Relaxed structures: Ag11CuSn3Sb

One point defect at a time was put into Ag11CuSn3Sb: Ag vacancy (site 2 of 6); Sb-on-Ag antisite (site 5 of 6); Sn vacancy (next to 12 Ag). The perfect cell has 32 atoms. Its lattice was held, and the atoms relaxed.

Ag11CuSn3Sb (Pmm2), relaxed in r2SCAN:
{"group": "Pmm2", "cell": {"a": 4.781, "b": 11.884, "c": 5.237}, "sites": [["Ag", "1d", 0.5, 0.5, 0.6667], ["Ag", "2g", 0, 0.1224, 0.8461], ["Ag", "2g", 0, 0.2522, 0.3247], ["Ag", "2g", 0, 0.3732, 0.8311], ["Ag", "2h", 0.5, 0.1221, 0.1583], ["Ag", "2h", 0.5, 0.375, 0.1556], ["Cu", "1c", 0.5, 0, 0.6824], ["Sb", "1a", 0, 0, 0.3582], ["Sn", "1b", 0, 0.5, 0.3278], ["Sn", "2h", 0.5, 0.2427, 0.6667]]}

Ag11CuSn3Sb (Pmm2), relaxed in PBEsol:
{"group": "Pmm2", "cell": {"a": 4.737, "b": 11.705, "c": 5.178}, "sites": [["Ag", "1d", 0.5, 0.5, 0.6675], ["Ag", "2g", 0, 0.1225, 0.8454], ["Ag", "2g", 0, 0.2517, 0.3243], ["Ag", "2g", 0, 0.3731, 0.8315], ["Ag", "2h", 0.5, 0.122, 0.1591], ["Ag", "2h", 0.5, 0.3749, 0.1561], ["Cu", "1c", 0.5, 0, 0.6843], ["Sb", "1a", 0, 0, 0.3582], ["Sn", "1b", 0, 0.5, 0.3295], ["Sn", "2h", 0.5, 0.2432, 0.6638]]}

A neutral Ag vacancy (site 2 of 6) in Ag11CuSn3Sb (Pmm2), 32-atom cell, relaxed in r2SCAN:
31
Lattice="-4.781 0 -5.2366 4.781 0 -5.2366 0 -11.8843 0" pbc="T T T"
Ag 0 -8.891 -8.769
Sn 0 -5.947 -8.774
Ag 0 -2.954 -8.804
Sb 0 -11.813 -8.431
Sn -2.319 -9.078 -6.96
Sn 2.319 -9.078 -6.96
Ag -2.391 -5.963 -6.992
Ag 2.391 -5.963 -6.992
Sn -2.373 -2.872 -6.984
Sn 2.373 -2.872 -6.984
Cu -2.414 -0.023 -6.917
Cu 2.414 -0.023 -6.917
Ag 0 -7.488 -6.126
Ag 0 -4.427 -6.139
Ag 0 -1.375 -5.979
Ag -2.342 -10.436 -4.444
Ag 2.342 -10.436 -4.444
Ag -2.378 -7.452 -4.423
Ag 2.378 -7.452 -4.423
Ag -2.391 -4.456 -4.437
Ag 2.391 -4.456 -4.437
Ag -2.42 -1.427 -4.404
Ag 2.42 -1.427 -4.404
Ag 0 -8.898 -3.512
Sn 0 -5.954 -3.516
Ag 0 -2.986 -3.539
Sb 0 -11.824 -3.401
Ag 0 -7.477 -0.906
Ag 0 -4.421 -0.898
Ag 0 -10.441 -0.771
Ag 0 -1.409 -0.836

A neutral Ag vacancy (site 2 of 6) in Ag11CuSn3Sb (Pmm2), 32-atom cell, relaxed in PBEsol:
31
Lattice="-4.7365 0 -5.178 4.7365 0 -5.178 0 -11.7048 0" pbc="T T T"
Ag 0 -8.756 -8.682
Sn 0 -5.854 -8.666
Ag 0 -2.903 -8.702
Sb 0 -11.635 -8.339
Sn -2.294 -8.936 -6.897
Sn 2.294 -8.936 -6.897
Ag -2.37 -5.876 -6.91
Ag 2.37 -5.876 -6.91
Sn -2.353 -2.839 -6.919
Sn 2.353 -2.839 -6.919
Cu -2.4 -0.028 -6.827
Cu 2.4 -0.028 -6.827
Ag 0 -7.374 -6.058
Ag 0 -4.366 -6.07
Ag 0 -1.365 -5.921
Ag -2.329 -10.277 -4.387
Ag 2.329 -10.277 -4.387
Ag -2.355 -7.335 -4.372
Ag 2.355 -7.335 -4.372
Ag -2.369 -4.384 -4.383
Ag 2.369 -4.384 -4.383
Ag -2.396 -1.402 -4.346
Ag 2.396 -1.402 -4.346
Ag 0 -8.766 -3.48
Sn 0 -5.86 -3.473
Ag 0 -2.932 -3.501
Sb 0 -11.643 -3.368
Ag 0 -7.363 -0.896
Ag 0 -4.356 -0.885
Ag 0 -10.283 -0.772
Ag 0 -1.397 -0.826

A neutral Sb-on-Ag antisite (site 5 of 6) in Ag11CuSn3Sb (Pmm2), 32-atom cell, relaxed in r2SCAN:
32
Lattice="-4.781 0 -5.2366 4.781 0 -5.2366 0 -11.8843 0" pbc="T T T"
Ag -0.04 -8.882 -8.828
Sn -0.101 -5.877 -8.722
Ag 0.008 -2.966 -8.728
Sb 0.006 -11.879 -8.572
Sn -2.39 -9.172 -7.121
Ag -2.39 -5.865 -6.976
Ag 2.39 -5.865 -6.956
Sn -2.39 -2.889 -6.965
Sn 2.39 -2.856 -6.964
Sn 2.39 -9.071 -6.915
Cu -2.39 -0.076 -6.89
Cu 2.39 -0.029 -6.9
Ag 0.082 -7.461 -6.223
Ag -0.001 -4.419 -6.069
Ag -0.021 -10.452 -6.03
Ag 0.012 -1.463 -6.011
Sb -2.39 -7.434 -4.571
Ag 2.39 -10.511 -4.46
Ag -2.39 -10.486 -4.397
Ag 2.39 -7.404 -4.435
Ag -2.39 -4.385 -4.37
Ag 2.39 -4.385 -4.423
Ag -2.39 -1.458 -4.398
Ag 2.39 -1.466 -4.359
Ag 0.04 -8.882 -3.592
Sn 0.101 -5.877 -3.486
Ag -0.008 -2.966 -3.491
Sb -0.006 -11.879 -3.335
Ag -0.082 -7.461 -0.986
Ag 0.021 -10.452 -0.794
Ag 0.001 -4.419 -0.833
Ag -0.012 -1.463 -0.774

A neutral Sb-on-Ag antisite (site 5 of 6) in Ag11CuSn3Sb (Pmm2), 32-atom cell, relaxed in PBEsol:
32
Lattice="-4.7365 0 -5.178 4.7365 0 -5.178 0 -11.7048 0" pbc="T T T"
Ag -0.027 -8.75 -8.735
Sn -0.113 -5.783 -8.612
Ag 0.005 -2.914 -8.638
Sb 0.003 -11.699 -8.471
Sn -2.368 -9 -7.066
Sn 2.368 -8.939 -6.859
Ag -2.368 -5.798 -6.884
Ag 2.368 -5.798 -6.895
Sn -2.368 -2.843 -6.896
Sn 2.368 -2.825 -6.902
Cu -2.368 -0.061 -6.795
Cu 2.368 -0.04 -6.812
Ag 0.063 -7.352 -6.141
Ag -0.029 -10.293 -5.967
Ag -0.005 -4.36 -6.004
Ag 0.011 -1.443 -5.946
Sb -2.368 -7.312 -4.478
Ag 2.368 -10.34 -4.408
Ag 2.368 -7.298 -4.4
Ag 2.368 -4.324 -4.384
Ag -2.368 -10.317 -4.344
Ag -2.368 -4.326 -4.32
Ag -2.368 -1.43 -4.338
Ag 2.368 -1.437 -4.31
Ag 0.027 -8.75 -3.557
Ag -0.005 -2.914 -3.46
Sn 0.113 -5.783 -3.434
Sb -0.003 -11.699 -3.293
Ag -0.063 -7.352 -0.963
Ag 0.029 -10.293 -0.789
Ag 0.005 -4.36 -0.826
Ag -0.011 -1.443 -0.768

A neutral Sn vacancy (next to 12 Ag) in Ag11CuSn3Sb (Pmm2), 32-atom cell, relaxed in r2SCAN:
{"group": "Amm2", "cell": {"a": 11.884, "b": 9.562, "c": 10.473}, "sites": [["Ag", "4c", 0.1235, 0, 0.5782], ["Ag", "4c", 0.1258, 0, 0.0772], ["Ag", "4c", 0.251, 0, 0.3375], ["Ag", "4c", 0.261, 0, 0.8365], ["Ag", "4c", 0.3758, 0, 0.5878], ["Ag", "4c", 0.3779, 0, 0.0779], ["Ag", "4e", 0.5, 0.2483, 0.6647], ["Ag", "8f", 0.1238, 0.2497, 0.9232], ["Ag", "8f", 0.3784, 0.2469, 0.9184], ["Cu", "4d", 0, 0.2478, 0.6614], ["Sb", "2a", 0, 0, 0.3212], ["Sb", "2a", 0, 0, 0.8226], ["Sn", "2b", 0.5, 0, 0.3373], ["Sn", "8f", 0.248, 0.2481, 0.6685]]}

A neutral Sn vacancy (next to 12 Ag) in Ag11CuSn3Sb (Pmm2), 32-atom cell, relaxed in PBEsol:
{"group": "Amm2", "cell": {"a": 11.705, "b": 9.473, "c": 10.356}, "sites": [["Ag", "4c", 0.1236, 0, 0.5778], ["Ag", "4c", 0.1259, 0, 0.0769], ["Ag", "4c", 0.2512, 0, 0.3381], ["Ag", "4c", 0.2603, 0, 0.8367], ["Ag", "4c", 0.3757, 0, 0.5878], ["Ag", "4c", 0.3778, 0, 0.0787], ["Ag", "4e", 0.5, 0.2472, 0.6661], ["Ag", "8f", 0.1236, 0.2495, 0.922], ["Ag", "8f", 0.3782, 0.247, 0.9192], ["Cu", "4d", 0, 0.2488, 0.6589], ["Sb", "2a", 0, 0, 0.3205], ["Sb", "2a", 0, 0, 0.8211], ["Sn", "2b", 0.5, 0, 0.3361], ["Sn", "8f", 0.2477, 0.2485, 0.6697]]}
